Relaxed structures: K2S

In K2S, one S atom in 8 was replaced by P, Cl or Se. All runs used one cell of 24 atoms, in which the atoms and the lattice relaxed.

K2S (Fm-3m), relaxed in r2SCAN (VASP):
{"group": "Fm-3m", "cell": {"a": 7.409}, "sites": [["K", "8c", 0.25, 0.25, 0.25], ["S", "4a", 0, 0, 0]]}

P substituting for S in K2S (Fm-3m), 1 in 8, spin-polarized, relaxed in r2SCAN (VASP):
{"group": "Fm-3m", "cell": {"a": 14.905}, "sites": [["K", "32f", 0.1245, 0.1245, 0.3755], ["K", "32f", 0.1276, 0.1276, 0.1276], ["P", "4a", 0, 0, 0], ["S", "4b", 0, 0, 0.5], ["S", "24d", 0, 0.25, 0.25]]}

P substituting for S in K2S (Fm-3m), 1 in 8, spin-polarized, relaxed in PBEsol (VASP):
{"group": "Fm-3m", "cell": {"a": 14.77}, "sites": [["K", "32f", 0.1245, 0.1245, 0.3755], ["K", "32f", 0.1275, 0.1275, 0.1275], ["P", "4a", 0, 0, 0], ["S", "4b", 0, 0, 0.5], ["S", "24d", 0, 0.25, 0.25]]}

Cl substituting for S in K2S (Fm-3m), 1 in 8, spin-polarized, relaxed in r2SCAN (VASP):
{"group": "Fm-3m", "cell": {"a": 14.963}, "sites": [["Cl", "4a", 0, 0, 0], ["K", "32f", 0.1233, 0.1233, 0.3767], ["K", "32f", 0.1302, 0.1302, 0.1302], ["S", "4b", 0, 0, 0.5], ["S", "24d", 0, 0.25, 0.25]]}

Cl substituting for S in K2S (Fm-3m), 1 in 8, spin-polarized, relaxed in PBEsol (VASP):
{"group": "Fm-3m", "cell": {"a": 14.835}, "sites": [["Cl", "4a", 0, 0, 0], ["K", "32f", 0.1233, 0.1233, 0.3767], ["K", "32f", 0.1304, 0.1304, 0.1304], ["S", "4b", 0, 0, 0.5], ["S", "24d", 0, 0.25, 0.25]]}

Se substituting for S in K2S (Fm-3m), 1 in 8, relaxed in r2SCAN (VASP):
{"group": "Fm-3m", "cell": {"a": 14.888}, "sites": [["K", "32f", 0.1246, 0.1246, 0.3754], ["K", "32f", 0.1271, 0.1271, 0.1271], ["S", "4b", 0, 0, 0.5], ["S", "24d", 0, 0.25, 0.25], ["Se", "4a", 0, 0, 0]]}

Se substituting for S in K2S (Fm-3m), 1 in 8, relaxed in PBEsol (VASP):
{"group": "Fm-3m", "cell": {"a": 14.756}, "sites": [["K", "32f", 0.1246, 0.1246, 0.3754], ["K", "32f", 0.1271, 0.1271, 0.1271], ["S", "4b", 0, 0, 0.5], ["S", "24d", 0, 0.25, 0.25], ["Se", "4a", 0, 0, 0]]}
